Relaxed structures: Ta3WCu4Al4

The amount of Zr in Ta3WCu4Al4 was varied, by putting it in place of one Ta atom (next to 5 Al, 7 Cu, 3 Ta and 1 W) in cells of 36 and 24 atoms. In each cell the atoms and the lattice relaxed.

Zr substituting for Ta (next to 5 Al, 7 Cu, 3 Ta and 1 W) in Ta3WCu4Al4 (Cm), 11.1% Zr, relaxed in r2SCAN:
36
Lattice="-0.0013 0 8.0211 8.4881 0 -0.0013 4.244 7.5239 -0.0007" pbc="T T T"
Al 3.452 1.217 0.009
Al 7.698 1.296 0.016
Cu 5.612 2.507 0.014
Al 7.691 3.721 0.015
Al 3.447 3.802 0.015
Cu 9.856 5.017 0.013
Al 11.942 6.228 0.015
Al 7.696 6.306 0.009
Ta 5.634 0 1.558
Ta 9.875 2.508 1.554
Ta 5.631 5.016 1.554
Al 0.07 0 2.13
Al 4.3 2.502 2.127
Al 8.544 5.022 2.127
W 2.877 0 2.415
W 7.121 2.509 2.49
W 2.877 5.014 2.49
Cu 7.049 0 4.001
Cu 5.027 1.214 4.012
Cu 9.226 1.322 4.012
Cu 2.801 2.532 4.002
Cu 9.247 3.714 4.014
Cu 5.003 3.81 4.015
Cu 7.045 4.992 4.002
Cu 4.982 6.201 4.013
Cu 9.271 6.309 4.012
Zr 2.859 0 5.367
Ta 7.112 2.508 5.409
Ta 2.868 5.016 5.41
Al 0.009 0 5.929
Al 4.3 2.526 5.929
Al 8.544 4.997 5.928
Ta 9.863 2.545 6.547
Ta 5.618 4.979 6.548
Ta 5.677 0 6.551
Cu 1.361 0 8.018

Zr substituting for Ta (next to 5 Al, 7 Cu, 3 Ta and 1 W) in Ta3WCu4Al4 (Cm), 11.1% Zr, relaxed in PBEsol:
36
Lattice="-0.0019 0 7.9876 8.4567 0 -0.002 4.2284 7.5008 -0.001" pbc="T T T"
Cu 1.357 0 0.001
Al 3.436 1.213 0.009
Al 7.666 1.292 0.015
Cu 5.59 2.5 0.015
Al 7.66 3.71 0.014
Al 3.432 3.791 0.015
Cu 9.818 5.001 0.014
Al 11.895 6.209 0.014
Al 7.664 6.288 0.008
Ta 9.838 2.5 1.55
Ta 5.612 0 1.555
Ta 5.61 5 1.551
Al 0.073 0 2.121
Al 4.287 2.494 2.118
Al 8.515 5.007 2.117
W 2.867 0 2.415
W 7.095 2.501 2.485
W 2.867 4.999 2.486
Cu 7.023 0 3.983
Cu 5.007 1.208 3.994
Cu 9.194 1.32 3.994
Cu 2.79 2.523 3.985
Cu 9.213 3.701 3.995
Cu 4.985 3.8 3.996
Cu 7.018 4.978 3.984
Cu 4.965 6.181 3.995
Cu 9.236 6.293 3.993
Zr 2.849 0 5.347
Ta 7.086 2.5 5.386
Ta 2.858 5.001 5.387
Al 0.014 0 5.902
Al 4.286 2.516 5.901
Al 8.514 4.984 5.9
Ta 5.653 0 6.515
Ta 9.825 2.535 6.512
Ta 5.596 4.966 6.513

Zr substituting for Ta (next to 5 Al, 7 Cu, 3 Ta and 1 W) in Ta3WCu4Al4 (Cm), 11.1% Zr, relaxed in HSE06:
36
Lattice="-0.0012 0 8.0512 8.5018 0 -0.0012 4.2509 7.5418 -0.0006" pbc="T T T"
Al 3.451 1.217 0.006
Al 7.706 1.302 0.016
Cu 5.619 2.512 0.014
Al 7.698 3.727 0.015
Al 3.447 3.814 0.015
Cu 9.87 5.03 0.013
Al 11.957 6.24 0.015
Al 7.702 6.324 0.005
Ta 5.638 0 1.558
Ta 9.887 2.514 1.553
Ta 5.636 5.028 1.553
Al 0.076 0 2.142
Al 4.311 2.506 2.14
Al 8.562 5.035 2.14
W 2.884 0 2.406
W 7.137 2.516 2.487
W 2.886 5.026 2.487
Cu 7.063 0 4.016
Cu 5.036 1.218 4.029
Cu 9.243 1.323 4.027
Cu 2.809 2.538 4.016
Cu 9.264 3.723 4.03
Cu 5.013 3.819 4.031
Cu 7.06 5.004 4.016
Cu 4.992 6.219 4.028
Cu 9.287 6.323 4.028
Zr 2.867 0 5.383
Ta 7.127 2.513 5.429
Ta 2.876 5.029 5.429
Al 0.006 0 5.955
Al 4.308 2.534 5.955
Al 8.559 5.008 5.954
Ta 5.686 0 6.596
Ta 9.875 2.555 6.59
Ta 5.624 4.987 6.59
Cu 1.362 0 8.044

Zr substituting for Ta (next to 5 Al, 7 Cu, 3 Ta and 1 W) in Ta3WCu4Al4 (Cm), 16.7% Zr, relaxed in r2SCAN:
24
Lattice="0 5.0217 0 -8.5053 0 0.0024 4.2504 2.5109 8.0355" pbc="T T T"
Al -5.049 1.214 0.012
Al -0.793 1.292 0.025
Cu -2.885 2.511 0.008
Al -0.793 3.729 0.025
Al -5.049 3.808 0.012
Cu -7.134 5.022 0.017
Ta -7.107 2.511 1.567
Ta -2.867 5.022 1.561
Al -4.195 2.511 2.136
Al 0.068 5.022 2.134
W -5.621 5.022 2.42
W -1.375 2.511 2.494
Cu 0.735 1.318 4.023
Cu -5.702 2.511 4.01
Cu 0.735 3.703 4.023
Cu -3.467 3.808 4.019
Cu -1.443 5.022 4.004
Cu -3.467 6.235 4.019
Ta -1.378 2.511 5.417
Zr -5.642 5.022 5.388
Al -4.178 2.511 5.949
Al 0.004 5.022 5.94
Ta 1.36 2.511 6.584
Ta -2.821 5.022 6.561

Zr substituting for Ta (next to 5 Al, 7 Cu, 3 Ta and 1 W) in Ta3WCu4Al4 (Cm), 16.7% Zr, relaxed in PBEsol:
24
Lattice="0 5.0063 0 -8.4726 0 0.0028 4.2337 2.5031 7.9998" pbc="T T T"
Al -5.032 1.21 0.012
Al -0.792 1.289 0.025
Cu -2.875 2.503 0.011
Al -0.792 3.717 0.025
Al -5.032 3.796 0.012
Cu -7.107 5.006 0.02
Ta -7.081 2.503 1.565
Ta -2.856 5.006 1.557
Al -4.177 2.503 2.126
Al 0.069 5.006 2.125
W -5.598 5.006 2.421
W -1.368 2.503 2.489
Cu 0.734 1.315 4.004
Cu -5.68 2.503 3.991
Cu 0.734 3.691 4.004
Cu -3.455 3.799 4.001
Cu -1.438 5.006 3.986
Cu -3.455 6.214 4.001
Ta -1.372 2.503 5.393
Zr -5.62 5.006 5.366
Al -4.162 2.503 5.92
Al 0.009 5.006 5.91
Ta 1.355 2.503 6.545
Ta -2.814 5.006 6.525

Zr substituting for Ta (next to 5 Al, 7 Cu, 3 Ta and 1 W) in Ta3WCu4Al4 (Cm), 16.7% Zr, relaxed in HSE06:
24
Lattice="0 5.0331 0 -8.5194 0 0.002 4.2578 2.5165 8.067" pbc="T T T"
Al -5.064 1.213 0.012
Al -0.798 1.298 0.022
Cu -2.89 2.517 0.005
Al -0.798 3.735 0.022
Al -5.064 3.82 0.012
Cu -7.149 5.033 0.014
Ta -7.123 2.517 1.567
Ta -2.876 5.033 1.56
Al 0.073 5.033 2.146
Al -4.198 2.517 2.15
W -5.627 5.033 2.412
W -1.374 2.517 2.488
Cu 0.739 1.319 4.039
Cu -5.708 2.517 4.026
Cu 0.739 3.714 4.039
Cu -3.471 3.816 4.036
Cu -1.441 5.033 4.017
Cu -3.471 6.25 4.036
Ta -1.375 2.517 5.436
Zr -5.648 5.033 5.406
Al -4.183 2.517 5.977
Al 0.001 5.033 5.967
Ta 1.359 2.517 6.633
Ta -2.825 5.033 6.604
